Relaxed structures: Al3N2As

Films of Al3N2As with (100) faces were cut to different thicknesses. Each has the bulk's composition, and bare surfaces. Indices refer to the conventional cell of the ordered crystal (Imm2). The in-plane lattice was held at the bulk's, and all atoms relaxed.

The (100) surface of Al3N2As (Imm2), 4.9 Å film, relaxed in PBE:
18
Lattice="10.3494 0 0 0 4.8233 0 0 0 16.2995" pbc="T T F"
As 0 3.636 5.92
N 3.409 3.478 6.611
N 6.94 3.478 6.611
Al 1.926 2.415 6.722
Al 8.423 2.415 6.722
Al 5.175 2.987 6.668
Al 0 0.141 8.15
N 1.723 1.11 8.15
As 5.175 1.065 8.15
N 8.627 1.11 8.15
Al 3.169 4.598 8.15
Al 7.18 4.598 8.15
Al 1.926 2.415 9.578
Al 8.423 2.415 9.578
Al 5.175 2.987 9.631
N 3.409 3.478 9.688
N 6.94 3.478 9.688
As 0 3.636 10.38

The (100) surface of Al3N2As (Imm2), 6.6 Å film, relaxed in PBE:
24
Lattice="10.3494 0 0 0 4.8233 0 0 0 17.9491" pbc="T T F"
As 0 3.577 5.731
N 3.423 3.489 6.73
N 6.927 3.489 6.73
Al 1.916 2.475 6.754
Al 8.433 2.475 6.754
Al 5.175 2.991 6.813
Al 0 0.264 7.811
N 1.757 1.123 8.065
N 8.592 1.123 8.065
As 5.175 1.107 8.245
Al 3.169 4.618 8.184
Al 7.18 4.618 8.184
As 0 3.519 9.704
Al 2.006 2.206 9.765
Al 8.344 2.206 9.765
N 3.417 3.535 9.884
N 6.932 3.535 9.884
Al 5.175 2.676 10.139
Al 0 0.58 11.136
Al 3.258 0.063 11.195
Al 7.091 0.063 11.195
N 1.752 1.078 11.219
N 8.597 1.078 11.219
As 5.175 1.165 12.219

The (100) surface of Al3N2As (Imm2), 8.2 Å film, relaxed in PBE:
30
Lattice="10.3494 0 0 0 4.8233 0 0 0 19.5988" pbc="T T F"
As 0 3.581 5.785
Al 5.175 3.045 6.683
N 3.404 3.51 6.687
N 6.945 3.51 6.687
Al 1.917 2.473 6.786
Al 8.432 2.473 6.786
Al 0 0.252 7.886
As 5.175 1.104 8.028
N 1.743 1.134 8.136
N 8.607 1.134 8.136
Al 3.158 4.626 8.168
Al 7.191 4.626 8.168
Al 1.959 2.167 9.799
Al 8.39 2.167 9.799
Al 5.175 2.811 9.799
As 0 3.584 9.799
N 3.342 3.561 9.799
N 7.008 3.561 9.799
Al 3.158 4.626 11.431
Al 7.191 4.626 11.431
N 1.743 1.134 11.463
N 8.607 1.134 11.463
As 5.175 1.104 11.571
Al 0 0.252 11.713
Al 1.917 2.473 12.812
Al 8.432 2.473 12.812
Al 5.175 3.045 12.916
N 3.404 3.51 12.912
N 6.945 3.51 12.912
As 0 3.581 13.814

The (100) surface of Al3N2As (Imm2), 9.9 Å film, relaxed in PBE:
36
Lattice="10.3494 0 0 0 4.8233 0 0 0 21.2484" pbc="T T F"
As 0 3.568 5.707
Al 5.175 3.054 6.705
N 3.403 3.517 6.723
N 6.946 3.517 6.723
Al 1.907 2.491 6.778
Al 8.442 2.491 6.778
Al 0 0.267 7.8
As 5.175 1.112 8.04
N 1.743 1.142 8.116
N 8.606 1.142 8.116
Al 3.155 4.64 8.192
Al 7.194 4.64 8.192
As 0 3.566 9.671
Al 1.99 2.179 9.789
Al 8.359 2.179 9.789
Al 5.175 2.807 9.822
N 3.361 3.563 9.845
N 6.989 3.563 9.845
Al 0 0.395 11.427
N 1.814 1.152 11.403
N 8.536 1.152 11.403
Al 3.184 4.59 11.46
Al 7.165 4.59 11.46
As 5.175 1.154 11.578
Al 2.02 2.229 13.056
Al 8.33 2.229 13.056
N 3.432 3.554 13.132
N 6.918 3.554 13.132
As 0 3.524 13.209
Al 5.175 2.678 13.448
Al 3.267 0.08 14.47
Al 7.082 0.08 14.47
Al 0 0.642 14.543
N 1.771 1.105 14.526
N 8.578 1.105 14.526
As 5.175 1.157 15.541
